Crystal record: Mo2Pt2S3Se4Te (P3m1)

This crystal was modelled from Mo4S3Se4Te (P3m1; itself made from MoS2 by substitution) by making a 2 + 2 superlattice of Mo and Pt (0001) planes (on the ordered crystal's own axes).

Method
The geometry is from PBE+D3(BJ) (VASP, 450 eV cutoff) under symmetry constraints. Values from LDA (our DFT code) follow a separate relaxation.

Computing times, on virtual CPUs of a shared Intel Xeon (Granite Rapids) server
Method | k-points | One run
PBE+D3(BJ) (VASP) | 11×11×1 | not given
LDA (our DFT code) | 11×11×1 | 34 s on 1 CPU
r2SCAN (our DFT code) | 11×11×1 | 87 s on 1 CPU
HSEsol (our DFT code) | 6×6×1 | 4.2 min on 2 CPUs
One run is the wall time to compute the 12-atom cell from scratch, at fixed geometry with those k-points, plus any analysis of its bands, orbitals and charges, which differs between methods.

A machine-learned potential finds that this structure, once disturbed, distorts and gains at least 129 meV per atom. The density of states is a broadened average over interpolated bands, and can be 20% or more from the value at the Fermi level itself. The formation energy's elemental references include the S8 molecule.

Properties
Method | Formation energy (eV/atom) | Volume per atom (Å³) | Density of states within 0.4 eV of E_F (states/eV per atom)
PBE+D3(BJ) | −0.310 | 19.57 | 0.39
LDA | −0.366 | 19.23 | 0.38

It has no band gap in PBE+D3(BJ), and the states at the Fermi level are mainly Pt d and S p. The tight-binding model GFN1-xTB has no result, as it relaxes the crystal to another structure.

Structure
The crystal is trigonal (P3m1). Its primitive cell in POSCAR format:
Mo2Pt2S3Se4Te
1.0
3.3468 0 0
-1.6734 2.8984 0
0 0 24.208
S Se Pt Mo Te
3 4 2 2 1
Direct
0 0 0.5594
0.6667 0.3333 0.9453
0 0 0.1895
0 0 0.6898
0.6667 0.3333 0.8155
0.6667 0.3333 0.302
0.6667 0.3333 0.4384
0 0 0.8877
0.6667 0.3333 0.1313
0.6667 0.3333 0.6208
0 0 0.3701
0 0 0.0503